Computed properties of Bi4GeSe3 (P2/c)

Bi4GeSe3 was modelled from Sc4GeSe3 (I4/mmm) by rearranging the Ge and Se atoms into a pattern of space group P2/c, then replacing Sc by Bi.

How was it computed?
The geometry is from r2SCAN (VASP, 500 eV cutoff) under symmetry constraints. Values from PBEsol (GPAW) and the machine-learned potential SevenNet-0 follow a separate relaxation.

Computing times, on virtual CPUs of a shared Intel Xeon server
Method | k-points | One run
r2SCAN (VASP) | 5×5×4 | not given
r2SCAN (GPAW) | 5×5×4 | 7.5 min on 8 CPUs
PBEsol (GPAW) | 5×5×4 | 3.6 min on 8 CPUs
SevenNet-0 | n/a | under 1 s on 1 CPU
One run is the wall time to compute the 16-atom cell from scratch, at fixed geometry with those k-points, plus any analysis of its bands, orbitals and charges, which differs between methods.

A machine-learned potential finds that this structure, once disturbed, distorts and gains at least 10 meV per atom. The density of states is a broadened average over interpolated bands, and can be 20% or more from the value at the Fermi level itself.

What does the calculation predict?
Property | r2SCAN | PBEsol | SevenNet-0
Formation energy (eV/atom) | −0.081 | −0.128 | −0.146
Volume per atom (Å³) | 27.89 | 26.98 | 28.86
Bulk modulus (GPa) | n/a | n/a | 51
Density of states within 0.4 eV of E_F (states/eV per atom) | 0.47 | 0.45 | n/a

It has no band gap in r2SCAN, and the states at the Fermi level are mainly Bi p.

What is known of its stability?
At 0 K, SevenNet-0 finds it unstable, with imaginary vibration at the zone centre (down to 36i cm⁻¹).

Where are the atoms?
The crystal is monoclinic (P2/c). Its primitive cell in extended XYZ format, in Å:
16
Lattice="0 -2.2885 -7.3353 0 -7.4436 0.1699 -8.1163 0 0" pbc="T T T"
Bi -1.918 -6.293 -1.751
Bi -6.174 -3.564 -5.547
Bi -1.918 -3.439 -5.414
Bi -6.174 -6.168 -1.618
Bi -0.111 -2.295 -1.746
Bi -3.971 -7.313 -5.286
Bi -0.111 -7.437 -5.419
Bi -3.971 -2.42 -1.88
Ge -8.098 0 0
Ge -2.047 -1.144 -3.668
Se -4.032 -4.866 -3.583
Se -8.107 -4.866 -3.583
Se -4.069 0 0
Se -6.113 -3.722 0.085
Se -2.039 -3.722 0.085
Se -6.076 -1.144 -3.668